Crystal record: SrPbCo4C4 (I422)

SrPbCo4C4 was built from SrCo2N2 (I4/mcm) by replacing 50% of the Sr by Ca in an ordered pattern, then replacing N by C, then replacing Ca by Pb.

We optimised the atoms and lattice with plane-wave r2SCAN in our DFT code, keeping the symmetry. For comparison we relaxed it with the hybrid HSE06 (our DFT code), PBEsol (our DFT code) and the machine-learned potential MACE-MPA-0.

Computing times, on virtual CPUs of a shared Intel Xeon server
Method | k-points | One run
r2SCAN (our DFT code) | 7×7×7 | 2.2 min on 1 CPU
r2SCAN (GPAW) | 7×7×7 | not given
PBEsol (our DFT code) | 7×7×7 | 59 s on 1 CPU
r2SCAN+rVV10 (our DFT code) | 7×7×7 | 76 s on 1 CPU
TASK (VASP) | 7×7×7 | not given
HSE06 (our DFT code) | 7×7×7 | 2 min on 8 CPUs
MACE-MPA-0 | n/a | under 1 s on 1 CPU
PBEsol+DMFT (w2dynamics) | 8×8×8 | not given
One run is the wall time to compute the 10-atom cell from scratch, at fixed geometry with those k-points, plus any analysis of its bands, orbitals and charges, which differs between methods. DMFT's k-points and times are for primitive cells, which can have fewer atoms, and one run covers its bands and all the iterations of its loop.

A machine-learned potential finds that this structure, once disturbed, distorts and gains at least 15 meV per atom. The properties listed below are for a state with no moment on Co. The formation energy's elemental references include diamond-cubic C. HSE06 tends to make a metal's bands too wide and its moments too large, so a GGA is often nearer to measurement. The density of states is a broadened average over interpolated bands, and can be 20% or more from the value at the Fermi level itself.

Method | Formation energy (eV/atom) | Volume per atom (Å³) | Density of states at E_F (states/eV per atom) | Highest phonon at Γ (cm⁻¹)
r2SCAN | 0.441 | 15.75 | 0.47 | n/a
HSE06 | 0.726 | 15.70 | 0.28 | n/a
PBEsol | 0.433 | 15.39 | 0.54 | 950
MACE-MPA-0 | 0.373 | 15.77 | n/a | 905

It has no band gap in r2SCAN. It has none in HSE06 either. Dynamical mean-field theory (PBEsol+DMFT in w2dynamics; U = 7.3 eV and J = 0.88 eV on Co d) describes the paramagnet at 600 K. Such results depend on U and J. The paramagnet is a Fermi liquid. It has a mass enhancement of 1.2 and no large unscreened d moment.

At 0 K, PBEsol finds it unstable, with imaginary vibration at the zone centre (down to 294i cm⁻¹). In r2SCAN it is unstable against its elements.

The crystal is tetragonal, I422 (No. 97), with a = 6.073 Å, c = 8.540 Å. Its sites are C 8j (0.158, 0.342, 1/4); Co 8j (0.365, 0.135, 1/4); Pb 2b (0, 0, 1/2); Sr 2a (0, 0, 0).